Computed properties of LiVS3 (Cm)

LiVS3 was built from CuVO3 (Cm) by replacing Cu by Li, then replacing O by S.

r2SCAN: meta-GGA DFT (our DFT code), gave the structure
HSE06: hybrid DFT (VASP), at the r2SCAN geometry
PBEsol: plane-wave DFT (VASP), relaxed for itself
PBEsol+U: plane-wave DFT (our DFT code; an effective U of 4 eV on V d (orthogonalised atomic orbitals)), at the r2SCAN geometry

Computing times, on virtual CPUs of a shared AMD EPYC server
Method | k-points | One run
r2SCAN (our DFT code) | 7×5×7 | 50 s on 1 CPU
PBEsol (VASP) | 7×5×7 | not given
PBEsol+U (our DFT code) | 7×5×7 | 48 s on 1 CPU
r2SCAN+D3(BJ)-ATM (our DFT code) | 7×5×7 | 26 s on 1 CPU
r2SCANh (our DFT code) | 4×3×4 | 46 s on 1 CPU
HSE06 (VASP) | 4×3×4 | not given
RPA@r2SCAN (VASP) | n/a | not given
PBEsol+DMFT (w2dynamics) | 10×8×10 | not given
One run is the wall time to compute the 5-atom cell from scratch, at fixed geometry with those k-points, plus any analysis of its bands, orbitals and charges, which differs between methods. The RPA's time for a cell covers about twenty starts of its program, on the primitive cell and several k-meshes, which count as one run. DMFT's k-points and times are for primitive cells, which can have fewer atoms, and one run covers its bands and all the iterations of its loop.

An atom moved by 1.2 Å as the cell relaxed, so its bonds may not be those that it was built with. The formation energy's elemental references include the S8 molecule.

The crystal is monoclinic (Cm). Its primitive cell in POSCAR format:
LiVS3
1.0
0 3.7199 0
-2.3905 0 4.9343
6.1593 -1.86 -0.0447
S V Li
3 1 1
Direct
0.8101 0.0485 0.6203
0.5043 0.6989 0.0086
0.176 0.4417 0.3519
0.6676 0.6664 0.3353
0.9966 0.979 0.9932

Li has 4 S at 2.44 to 2.52 Å; V has 4 S at 2.05 to 2.26 Å.

Property | Method and value
Band gap (eV) | r2SCAN gives 1.08, HSE06 gives 1.82, PBEsol gives 0.83, PBEsol+U gives 1.18
Formation energy (eV/atom) | r2SCAN gives −0.963, PBEsol gives −0.767
Volume per atom (Å³) | r2SCAN gives 22.53, PBEsol gives 21.09
Mean static permittivity | r2SCAN gives 8.6
Bulk modulus (GPa) | PBEsol gives 20
Harmonic-mean electron mass (m_e) | r2SCAN gives 1.614, PBEsol gives 1.507
Harmonic-mean hole mass (m_e) | r2SCAN gives 1.71, PBEsol gives 1.47, PBEsol+U gives 1.66
Long-wavelength refractive index | r2SCAN gives 2.40, PBEsol+U gives 2.47

In r2SCAN the gap is indirect; the valence edge is mainly S p; the conduction edge is mainly V d. Dynamical mean-field theory (PBEsol+DMFT in w2dynamics; U = 4.9 eV and J = 0.64 eV on V d; a static U of 3 eV on S p) describes the paramagnet at 600 K. Such results depend on U and J, and a gap is typically 0.6 eV off. The paramagnet is an insulator, whose states are 7% V d just below the gap and 73% just above. It has a gap of about 1.0 eV and no large unscreened d moment.

At 0 K, r2SCAN finds no imaginary vibration at the zone centre. The RPA's numerical error is about 5 meV per atom in a crystal with a clear gap and 15 in one without, or at times three times that, so it doesn't resolve smaller differences. In RPA@r2SCAN (VASP), at the r2SCAN geometry, this crystal's formation energy from the elements is −0.936 eV/atom.